Trigonal In5GaSb6 from first principles

In5GaSb6 was derived from In5GaN6 (P3m1; itself made from InN by substitution) by replacing N by Sb.

PBE: plane-wave DFT (VASP), gave the structure
B3LYP: hybrid DFT (VASP), at the PBE geometry
PET-OMat-S: machine-learned potential, relaxed for itself

Computing times, on virtual CPUs of a shared server
Method | k-points | One run
PBE (VASP) | 7×7×1 | not given
r2SCAN+D3(BJ) (GPAW) | 7×7×1 | 13 min on 8 CPUs
B3LYP (VASP) | 4×4×1 | not given
PET-OMat-S | n/a | under 1 s on 1 CPU
One run is the wall time to compute the 12-atom cell from scratch, at fixed geometry with those k-points, plus any analysis of its bands, orbitals and charges, which differs between methods.

A review of the runs doubts the band gap from B3LYP (VASP), as the run may have ended in a false, metastable or unconverged electronic or spin state.

Band gap (eV): PBE gives 0.00, B3LYP gives 0.34
Formation energy (eV/atom): PBE gives −0.106, PET-OMat-S gives −0.106
Volume per atom (Å³): PBE gives 35.45, PET-OMat-S gives 35.51
Bulk modulus (GPa): PET-OMat-S gives 39

It has no band gap in PBE. Local-orbital LDA in the program SIESTA disagrees on the volume per atom, giving 32.86 Å³.

At 0 K, PET-OMat-S finds no imaginary vibration in a supercell of 48 atoms.

Trigonal, P3m1 (No. 156), with a = 4.631 Å, c = 22.900 Å
Sb 1c (2/3, 1/3, 0.2988), 1b (1/3, 2/3, 0.1291), 1c (2/3, 1/3, 0.6218), 1b (1/3, 2/3, 0.4527), 1c (2/3, 1/3, 0.9600), 1b (1/3, 2/3, 0.7909)
Ga 1b (1/3, 2/3, 0.3340)
In 1c (2/3, 1/3, 0.1729), 1b (1/3, 2/3, 0.0037), 1c (2/3, 1/3, 0.4962), 1c (2/3, 1/3, 0.8345), 1b (1/3, 2/3, 0.6653)

In has 4 Sb at 2.85 to 2.88 Å; Ga has 4 Sb at 2.72 to 2.79 Å.